Relaxed structures: Nb2MoZn

In Nb2MoZn, every Mo atom was replaced by V, Cr, W or Re. Each began in the structure of Nb2MoZn, and the atoms and the lattice relaxed within its symmetry.

Nb2MoZn (P4/mmm), relaxed in BLYP (VASP):
{"group": "P4/mmm", "cell": {"a": 3.348, "c": 6.217}, "sites": [["Mo", "1c", 0.5, 0.5, 0], ["Nb", "2g", 0, 0, 0.2458], ["Zn", "1d", 0.5, 0.5, 0.5]]}

Nb2MoZn (P4/mmm), relaxed in MS0 (VASP):
{"group": "P4/mmm", "cell": {"a": 3.272, "c": 6.059}, "sites": [["Mo", "1c", 0.5, 0.5, 0], ["Nb", "2g", 0, 0, 0.2477], ["Zn", "1d", 0.5, 0.5, 0.5]]}

Nb2MoZn (P4/mmm), relaxed in r2SCAN+rVV10 (our DFT code):
{"group": "P4/mmm", "cell": {"a": 3.274, "c": 6.065}, "sites": [["Mo", "1c", 0.5, 0.5, 0], ["Nb", "2g", 0, 0, 0.2479], ["Zn", "1d", 0.5, 0.5, 0.5]]}

Nb2MoZn (P4/mmm), relaxed in HSEsol (our DFT code):
{"group": "P4/mmm", "cell": {"a": 3.244, "c": 6.067}, "sites": [["Mo", "1c", 0.5, 0.5, 0], ["Nb", "2g", 0, 0, 0.2456], ["Zn", "1d", 0.5, 0.5, 0.5]]}

Nb2VZn (P4/mmm), relaxed in r2SCAN+rVV10 (our DFT code):
{"group": "P4/mmm", "cell": {"a": 3.239, "c": 5.986}, "sites": [["Nb", "2g", 0, 0, 0.2426], ["V", "1c", 0.5, 0.5, 0], ["Zn", "1d", 0.5, 0.5, 0.5]]}

Nb2VZn (P4/mmm), relaxed in HSE06 (our DFT code):
{"group": "P4/mmm", "cell": {"a": 3.233, "c": 6.054}, "sites": [["Nb", "2g", 0, 0, 0.2364], ["V", "1c", 0.5, 0.5, 0], ["Zn", "1d", 0.5, 0.5, 0.5]]}

Nb2CrZn (P4/mmm), relaxed in PBEsol (our DFT code):
{"group": "P4/mmm", "cell": {"a": 3.126, "c": 6.158}, "sites": [["Cr", "1c", 0.5, 0.5, 0], ["Nb", "2g", 0, 0, 0.2354], ["Zn", "1d", 0.5, 0.5, 0.5]]}

Nb2CrZn (P4/mmm), relaxed in r2SCAN+rVV10 (our DFT code):
{"group": "P4/mmm", "cell": {"a": 3.146, "c": 6.167}, "sites": [["Cr", "1c", 0.5, 0.5, 0], ["Nb", "2g", 0, 0, 0.2361], ["Zn", "1d", 0.5, 0.5, 0.5]]}

Nb2CrZn (P4/mmm), relaxed in HSE06 (our DFT code):
{"group": "P4/mmm", "cell": {"a": 3.14, "c": 6.235}, "sites": [["Cr", "1c", 0.5, 0.5, 0], ["Nb", "2g", 0, 0, 0.2322], ["Zn", "1d", 0.5, 0.5, 0.5]]}

Nb2WZn (P4/mmm), relaxed in PBEsol (our DFT code):
{"group": "P4/mmm", "cell": {"a": 3.265, "c": 6.049}, "sites": [["Nb", "2g", 0, 0, 0.2502], ["W", "1c", 0.5, 0.5, 0], ["Zn", "1d", 0.5, 0.5, 0.5]]}

Nb2WZn (P4/mmm), relaxed in r2SCAN+rVV10 (our DFT code):
{"group": "P4/mmm", "cell": {"a": 3.276, "c": 6.084}, "sites": [["Nb", "2g", 0, 0, 0.2501], ["W", "1c", 0.5, 0.5, 0], ["Zn", "1d", 0.5, 0.5, 0.5]]}

Nb2WZn (P4/mmm), relaxed in HSE06 (our DFT code):
{"group": "P4/mmm", "cell": {"a": 3.275, "c": 6.13}, "sites": [["Nb", "2g", 0, 0, 0.2469], ["W", "1c", 0.5, 0.5, 0], ["Zn", "1d", 0.5, 0.5, 0.5]]}

Nb2ReZn (P4/mmm), relaxed in PBEsol (our DFT code):
{"group": "P4/mmm", "cell": {"a": 3.206, "c": 6.162}, "sites": [["Nb", "2g", 0, 0, 0.2457], ["Re", "1c", 0.5, 0.5, 0], ["Zn", "1d", 0.5, 0.5, 0.5]]}

Nb2ReZn (P4/mmm), relaxed in BLYP (VASP):
{"group": "P4/mmm", "cell": {"a": 3.286, "c": 6.385}, "sites": [["Nb", "2g", 0, 0, 0.243], ["Re", "1c", 0.5, 0.5, 0], ["Zn", "1d", 0.5, 0.5, 0.5]]}

Nb2ReZn (P4/mmm), relaxed in MS0 (VASP):
{"group": "P4/mmm", "cell": {"a": 3.217, "c": 6.142}, "sites": [["Nb", "2g", 0, 0, 0.2458], ["Re", "1c", 0.5, 0.5, 0], ["Zn", "1d", 0.5, 0.5, 0.5]]}

Nb2ReZn (P4/mmm), relaxed in r2SCAN+rVV10 (our DFT code):
{"group": "P4/mmm", "cell": {"a": 3.226, "c": 6.154}, "sites": [["Nb", "2g", 0, 0, 0.2468], ["Re", "1c", 0.5, 0.5, 0], ["Zn", "1d", 0.5, 0.5, 0.5]]}

Nb2ReZn (P4/mmm), relaxed in HSE06 (our DFT code):
{"group": "P4/mmm", "cell": {"a": 3.185, "c": 6.365}, "sites": [["Nb", "2g", 0, 0, 0.2415], ["Re", "1c", 0.5, 0.5, 0], ["Zn", "1d", 0.5, 0.5, 0.5]]}

Nb2ReZn (P4/mmm), relaxed in HSEsol (our DFT code):
{"group": "P4/mmm", "cell": {"a": 3.17, "c": 6.287}, "sites": [["Nb", "2g", 0, 0, 0.2429], ["Re", "1c", 0.5, 0.5, 0], ["Zn", "1d", 0.5, 0.5, 0.5]]}

Nb2CrZn (P4/mmm), held on the lattice of Nb2MoZn, relaxed in r2SCAN (our DFT code):
{"group": "P4/mmm", "cell": {"a": 3.282, "c": 6.091}, "sites": [["Cr", "1c", 0.5, 0.5, 0], ["Nb", "2g", 0, 0, 0.2372], ["Zn", "1d", 0.5, 0.5, 0.5]]}

Nb2CrZn (P4/mmm), held on the lattice of Nb2MoZn, relaxed in PBEsol (our DFT code):
{"group": "P4/mmm", "cell": {"a": 3.26, "c": 6.028}, "sites": [["Cr", "1c", 0.5, 0.5, 0], ["Nb", "2g", 0, 0, 0.2381], ["Zn", "1d", 0.5, 0.5, 0.5]]}

Nb2CrZn (P4/mmm), held on the lattice of Nb2MoZn, relaxed in r2SCAN+rVV10 (our DFT code):
{"group": "P4/mmm", "cell": {"a": 3.274, "c": 6.066}, "sites": [["Cr", "1c", 0.5, 0.5, 0], ["Nb", "2g", 0, 0, 0.2379], ["Zn", "1d", 0.5, 0.5, 0.5]]}

Nb2CrZn (P4/mmm), held on the lattice of Nb2MoZn, relaxed in HSE06 (our DFT code):
{"group": "P4/mmm", "cell": {"a": 3.265, "c": 6.128}, "sites": [["Cr", "1c", 0.5, 0.5, 0], ["Nb", "2g", 0, 0, 0.2342], ["Zn", "1d", 0.5, 0.5, 0.5]]}
